Relaxed structures: Fe3Co2Pt

Biaxial strain was applied to Fe3Co2Pt in the (001) plane. Positive strain is tensile. Indices refer to the conventional cell of the ordered crystal (P2/m). The atoms and the rest of the lattice relaxed, so that the only stress is the imposed one.

Fe3Co2Pt (P2/m), spin-polarized, relaxed in PBE (VASP):
{"group": "P2/m", "cell": {"a": 2.589, "b": 3.832, "c": 7.567, "beta": 98.89}, "sites": [["Co", "2m", 0.2349, 0, 0.6511], ["Fe", "1h", 0.5, 0.5, 0.5], ["Fe", "2n", 0.0854, 0.5, 0.1827], ["Pt", "1d", 0.5, 0, 0]]}

Fe3Co2Pt (P2/m), -0.75% biaxial strain in the (001) plane, spin-polarized, relaxed in PBE (VASP):
{"group": "P2/m", "cell": {"a": 2.569, "b": 3.803, "c": 7.62, "beta": 99.14}, "sites": [["Co", "2m", 0.2349, 0, 0.6516], ["Fe", "1h", 0.5, 0.5, 0.5], ["Fe", "2n", 0.0874, 0.5, 0.1833], ["Pt", "1d", 0.5, 0, 0]]}

Fe3Co2Pt (P2/m), +0.75% biaxial strain in the (001) plane, spin-polarized, relaxed in PBE (VASP):
{"group": "P2/m", "cell": {"a": 2.608, "b": 3.861, "c": 7.516, "beta": 98.64}, "sites": [["Co", "2m", 0.2346, 0, 0.6507], ["Fe", "1h", 0.5, 0.5, 0.5], ["Fe", "2n", 0.0839, 0.5, 0.1822], ["Pt", "1d", 0.5, 0, 0]]}

Fe3Co2Pt (P2/m), +1.5% biaxial strain in the (001) plane, spin-polarized, relaxed in PBE (VASP):
{"group": "P2/m", "cell": {"a": 2.628, "b": 3.89, "c": 7.466, "beta": 98.35}, "sites": [["Co", "2m", 0.2339, 0, 0.6502], ["Fe", "1h", 0.5, 0.5, 0.5], ["Fe", "2n", 0.0826, 0.5, 0.1817], ["Pt", "1d", 0.5, 0, 0]]}

Fe3Co2Pt (P2/m), +1.5% biaxial strain in the (001) plane, other dimensions held, spin-polarized, relaxed in PBE (VASP):
{"group": "P2/m", "cell": {"a": 2.628, "b": 3.89, "c": 7.57, "beta": 99.03}, "sites": [["Co", "2m", 0.2357, 0, 0.6504], ["Fe", "1h", 0.5, 0.5, 0.5], ["Fe", "2n", 0.0827, 0.5, 0.182], ["Pt", "1d", 0.5, 0, 0]]}
